Relaxed structures: Mo2ReSnS8

In Mo2ReSnS8, one Mo atom in 4 was replaced by V or Sb. All runs used one cell of 24 atoms, in which the atoms and the lattice relaxed.

Mo2ReSnS8 (Cm), relaxed in r2SCAN+rVV10:
{"group": "Cm", "cell": {"a": 6.649, "b": 24.47, "c": 3.223, "beta": 118.99}, "sites": [["Mo", "4b", 0.3317, 0.2498, 0.3317], ["Re", "2a", 0.1645, 0.5, 0.6645], ["S", "4b", 0.1628, 0.1878, 0.6628], ["S", "4b", 0.1641, 0.312, 0.6641], ["S", "4b", 0.3147, 0.4382, 0.3146], ["S", "4b", 0.3584, 0.0657, 0.3585], ["Sn", "2a", 0.172, 0, 0.6721]]}

Mo2ReSnS8 (started in Cm), relaxed in rVV10 (doubtful: it relaxed to a cell whose proportions differ from the given one's by over 8%):
{"group": "Imm2", "cell": {"a": 3.274, "b": 24.363, "c": 5.93}, "sites": [["Mo", "4d", 0, 0.2497, 0.6688], ["Re", "2a", 0, 0, 0.3356], ["S", "4d", 0, 0.0669, 0.637], ["S", "4d", 0, 0.1871, 0.3364], ["S", "4d", 0, 0.3132, 0.338], ["S", "4d", 0, 0.4369, 0.6873], ["Sn", "2b", 0, 0.5, 0.3294]]}

V substituting for Mo in Mo2ReSnS8 (Cm), 1 in 4, relaxed in r2SCAN+rVV10:
24
Lattice="6.4635 -0.0008 -0.0002 -3.232 0.0021 5.828 1.6171 -12.0887 2.91" pbc="T T T"
Sn 4.847 -0.001 1.009
Mo 3.233 -6.04 1.929
V 6.464 -6.04 1.929
S 0.001 -1.602 2.096
S 3.23 -1.605 2.095
S 0.001 -7.527 3.824
S 0.001 -4.568 3.832
Sn 3.232 -12.084 3.918
S 3.232 -7.554 3.855
S 3.233 -4.541 3.863
Re 0.001 0.001 3.882
Re 3.23 -0.001 3.882
S -1.616 -1.515 4.742
S 1.615 -1.518 4.742
Mo 1.618 -6.049 4.842
Mo 4.847 -6.05 4.842
S 1.615 -10.48 5.009
S 4.85 -10.483 5.008
S -1.645 -7.517 6.797
S 1.646 -7.518 6.797
S -1.645 -4.561 6.787
S 1.646 -4.562 6.787
S 0.001 -10.57 7.649
S 3.233 -10.573 7.653

V substituting for Mo in Mo2ReSnS8 (Cm), 1 in 4, relaxed in rVV10 (doubtful: it relaxed to a cell whose proportions differ from the given one's by over 8%):
24
Lattice="6.5657 -0.0006 0 -3.2828 0.0008 5.9406 1.6424 -12.0318 2.9688" pbc="T T T"
Sn 4.924 -0.001 1.021
Mo 3.284 -6.01 1.966
V 6.566 -6.01 1.966
S 0.001 -1.627 2.162
S 3.281 -1.63 2.161
S 0.001 -7.516 3.896
S 3.283 -7.542 3.928
S 0.001 -4.527 3.906
S 3.284 -4.501 3.939
Sn 3.283 -12.026 3.99
Re 0 0 3.955
Re 3.282 -0.002 3.955
S -1.641 -1.539 4.819
S 1.64 -1.542 4.818
Mo 1.643 -6.023 4.936
Mo 4.924 -6.024 4.936
S 1.64 -10.399 5.134
S 4.927 -10.401 5.134
S -1.67 -7.503 6.928
S 1.672 -7.503 6.928
S -1.67 -4.517 6.916
S 1.672 -4.517 6.917
S 0 -10.491 7.784
S 3.284 -10.494 7.787

Sb substituting for Mo in Mo2ReSnS8 (Cm), 1 in 4, relaxed in r2SCAN+rVV10:
24
Lattice="6.6086 0.0004 0.0001 -3.3042 -0.0048 5.9988 1.6519 -12.064 3.0074" pbc="T T T"
Sn 1.653 -0.012 1.015
Sn 4.955 -0.014 1.017
Mo 3.305 -6.021 1.925
Sb 6.609 -6.003 2.038
S 0.001 -1.589 2.186
S 3.303 -1.579 2.187
S 3.305 -7.501 3.952
S 3.305 -4.575 3.963
Re 0 -0.009 3.983
S 0 -7.567 4.12
S 0 -4.5 4.145
S -1.656 -1.498 4.864
S 1.655 -1.498 4.864
Mo 1.631 -6.041 5.026
Mo 4.978 -6.041 5.026
S 1.651 -10.507 5.188
S 4.956 -10.499 5.187
S -1.568 -7.554 6.92
S 1.569 -7.553 6.92
S -1.56 -4.49 6.903
S 1.56 -4.489 6.903
Re 4.955 -12.065 6.991
S 0.001 -10.579 7.872
S 3.302 -10.578 7.875

Sb substituting for Mo in Mo2ReSnS8 (Cm), 1 in 4, relaxed in rVV10 (doubtful: it relaxed to a cell whose proportions differ from the given one's by over 8%):
24
Lattice="6.732 0 0 -3.366 -0.0095 6.1394 1.6835 -11.9763 3.0877" pbc="T T T"
Sn 1.684 -0.019 1.03
Sn 5.047 -0.02 1.033
Mo 3.366 -5.973 1.957
Sb 6.733 -5.95 2.095
S 0.001 -1.623 2.275
S 3.365 -1.606 2.28
S 3.366 -7.474 4.041
S 3.367 -4.529 4.057
Re 0 -0.014 4.069
S 0.001 -7.551 4.242
S 0 -4.44 4.277
S -1.689 -1.521 4.953
S 1.689 -1.519 4.955
Mo 1.658 -6.005 5.153
Mo 5.075 -6.005 5.153
S 1.684 -10.403 5.354
S 5.049 -10.388 5.353
S -1.584 -7.531 7.074
S 1.585 -7.531 7.074
S -1.573 -4.423 7.051
S 1.573 -4.422 7.052
Re 5.049 -11.973 7.157
S 0.004 -10.473 8.045
S 3.363 -10.469 8.048
